Relaxed structures: GaAlP2

Biaxial strain was applied to GaAlP2 in the (0001) plane. Positive strain is tensile. The atoms and the rest of the lattice relaxed, so that the only stress is the imposed one.

GaAlP2 (R3m), relaxed in PBE (our DFT code):
{"group": "R3m", "cell": {"a": 3.884, "c": 19.488}, "sites": [["Al", "3a", 0, 0, 0.5654], ["Ga", "3a", 0, 0, 0.4353], ["P", "3a", 0, 0, 0.0569], ["P", "3a", 0, 0, 0.9424]]}

GaAlP2 (R3m), relaxed in LDA (GPAW):
{"group": "R3m", "cell": {"a": 3.826, "c": 19.243}, "sites": [["Al", "3a", 0, 0, 0.5651], ["Ga", "3a", 0, 0, 0.4355], ["P", "3a", 0, 0, 0.057], ["P", "3a", 0, 0, 0.9424]]}

GaAlP2 (R3m), relaxed in r2SCAN+D3(BJ) (our DFT code):
{"group": "R3m", "cell": {"a": 3.833, "c": 19.272}, "sites": [["Al", "3a", 0, 0, 0.565], ["Ga", "3a", 0, 0, 0.4353], ["P", "3a", 0, 0, 0.0571], ["P", "3a", 0, 0, 0.9425]]}

GaAlP2 (R3m), relaxed in PBEsol (SIESTA):
{"group": "R3m", "cell": {"a": 3.865, "c": 19.422}, "sites": [["Al", "3a", 0, 0, 0.4349], ["Ga", "3a", 0, 0, 0.5648], ["P", "3a", 0, 0, 0.0576], ["P", "3a", 0, 0, 0.9427]]}

GaAlP2 (R3m), -1.5% biaxial strain in the (0001) plane, relaxed in PBE (our DFT code):
{"group": "R3m", "cell": {"a": 3.825, "c": 19.591}, "sites": [["Al", "3a", 0, 0, 0.4352], ["Ga", "3a", 0, 0, 0.5644], ["P", "3a", 0, 0, 0.057], ["P", "3a", 0, 0, 0.9435]]}

GaAlP2 (R3m), -1.5% biaxial strain in the (0001) plane, relaxed in LDA (GPAW):
{"group": "R3m", "cell": {"a": 3.768, "c": 19.364}, "sites": [["Al", "3a", 0, 0, 0.4354], ["Ga", "3a", 0, 0, 0.5641], ["P", "3a", 0, 0, 0.057], ["P", "3a", 0, 0, 0.9435]]}

GaAlP2 (R3m), -1.5% biaxial strain in the (0001) plane, relaxed in PBEsol (SIESTA):
{"group": "R3m", "cell": {"a": 3.807, "c": 19.535}, "sites": [["Al", "3a", 0, 0, 0.4354], ["Ga", "3a", 0, 0, 0.5645], ["P", "3a", 0, 0, 0.057], ["P", "3a", 0, 0, 0.9431]]}

GaAlP2 (R3m), -3% biaxial strain in the (0001) plane, relaxed in PBE (our DFT code):
{"group": "R3m", "cell": {"a": 3.767, "c": 19.703}, "sites": [["Al", "3a", 0, 0, 0.4357], ["Ga", "3a", 0, 0, 0.564], ["P", "3a", 0, 0, 0.0564], ["P", "3a", 0, 0, 0.9438]]}

GaAlP2 (R3m), -3% biaxial strain in the (0001) plane, relaxed in LDA (GPAW):
{"group": "R3m", "cell": {"a": 3.711, "c": 19.494}, "sites": [["Al", "3a", 0, 0, 0.436], ["Ga", "3a", 0, 0, 0.5637], ["P", "3a", 0, 0, 0.0564], ["P", "3a", 0, 0, 0.944]]}

GaAlP2 (R3m), -3% biaxial strain in the (0001) plane, relaxed in r2SCAN+D3(BJ) (our DFT code):
{"group": "R3m", "cell": {"a": 3.718, "c": 19.489}, "sites": [["Al", "3a", 0, 0, 0.5639], ["Ga", "3a", 0, 0, 0.436], ["P", "3a", 0, 0, 0.0564], ["P", "3a", 0, 0, 0.9437]]}

GaAlP2 (R3m), -3% biaxial strain in the (0001) plane, relaxed in PBEsol (SIESTA):
{"group": "R3m", "cell": {"a": 3.749, "c": 19.658}, "sites": [["Al", "3a", 0, 0, 0.564], ["Ga", "3a", 0, 0, 0.4359], ["P", "3a", 0, 0, 0.0564], ["P", "3a", 0, 0, 0.9437]]}

GaAlP2 (R3m), -4.5% biaxial strain in the (0001) plane, relaxed in PBE (our DFT code):
{"group": "R3m", "cell": {"a": 3.709, "c": 19.823}, "sites": [["Al", "3a", 0, 0, 0.5637], ["Ga", "3a", 0, 0, 0.4363], ["P", "3a", 0, 0, 0.0557], ["P", "3a", 0, 0, 0.9442]]}

GaAlP2 (R3m), -4.5% biaxial strain in the (0001) plane, relaxed in LDA (GPAW):
{"group": "R3m", "cell": {"a": 3.654, "c": 19.632}, "sites": [["Al", "3a", 0, 0, 0.4366], ["Ga", "3a", 0, 0, 0.5632], ["P", "3a", 0, 0, 0.0557], ["P", "3a", 0, 0, 0.9445]]}

GaAlP2 (R3m), -4.5% biaxial strain in the (0001) plane, relaxed in PBEsol (SIESTA):
{"group": "R3m", "cell": {"a": 3.691, "c": 19.789}, "sites": [["Al", "3a", 0, 0, 0.5634], ["Ga", "3a", 0, 0, 0.4363], ["P", "3a", 0, 0, 0.0559], ["P", "3a", 0, 0, 0.9443]]}

GaAlP2 (R3m), -4.5% biaxial strain in the (0001) plane, other dimensions held, relaxed in PBE (our DFT code):
{"group": "R3m", "cell": {"a": 3.709, "c": 19.488}, "sites": [["Al", "3a", 0, 0, 0.5638], ["Ga", "3a", 0, 0, 0.4363], ["P", "3a", 0, 0, 0.0563], ["P", "3a", 0, 0, 0.9437]]}

GaAlP2 (R3m), -4.5% biaxial strain in the (0001) plane, other dimensions held, relaxed in LDA (GPAW):
{"group": "R3m", "cell": {"a": 3.654, "c": 19.243}, "sites": [["Al", "3a", 0, 0, 0.4365], ["Ga", "3a", 0, 0, 0.5633], ["P", "3a", 0, 0, 0.0563], ["P", "3a", 0, 0, 0.9439]]}

GaAlP2 (R3m), -4.5% biaxial strain in the (0001) plane, other dimensions held, relaxed in PBEsol (SIESTA):
{"group": "R3m", "cell": {"a": 3.691, "c": 19.422}, "sites": [["Al", "3a", 0, 0, 0.5635], ["Ga", "3a", 0, 0, 0.4362], ["P", "3a", 0, 0, 0.0565], ["P", "3a", 0, 0, 0.9438]]}
